Crystal record: Cs2SrSiO4 (P-3m1)

This crystal was built from Cs2PbSiO4 (P-3m1; itself made from CsInO2 by substitution) by replacing Pb by Sr.

The geometry is from PBEsol (GPAW, 800 eV cutoff) under symmetry constraints. Values from the machine-learned potential MACE-MPA-0 follow a separate relaxation.

Computing times, on virtual CPUs of a shared server
Method | k-points | One run
PBEsol (GPAW) | 13×13×3 | 2.8 min on 6 CPUs
MACE-MPA-0 | n/a | under 1 s on 1 CPU
One run is the wall time to compute the 8-atom cell from scratch, at fixed geometry with those k-points, plus any analysis of its bands, orbitals and charges, which differs between methods.

A machine-learned potential finds that this structure, once disturbed, distorts and gains at least 525 meV per atom. The density of states is a broadened average over interpolated bands, and can be 20% or more from the value at the Fermi level itself. The orbitals' densities at the program's own Fermi level add up to more than the PBEsol density of states. Two such values in three are over 10% too low, and some by half. A review of the runs doubts the density of states, as the average over energy may be centred away from the program's own Fermi level.

The crystal is trigonal (P-3m1). Its primitive cell in POSCAR format:
Cs2SrSiO4
1.0
3.3491 0 0
-1.6745 2.9004 0
0 0 14.1126
O Si Cs Sr
4 1 2 1
Direct
0.3333 0.6667 0.5538
0.3333 0.6667 0.8926
0.6667 0.3333 0.1074
0.6667 0.3333 0.4462
0 0 0.5
0.3333 0.6667 0.2428
0.6667 0.3333 0.7572
0 0 0

Property | Method and value
Formation energy (eV/atom) | PBEsol gives −1.477, MACE-MPA-0 gives −1.440
Volume per atom (Å³) | PBEsol gives 17.14, MACE-MPA-0 gives 18.43
Density of states at E_F (states/eV per atom) | PBEsol gives 0.48

It has no band gap in PBEsol, and the states at the Fermi level are mainly O p.

At 0 K, MACE-MPA-0 finds it unstable against strain.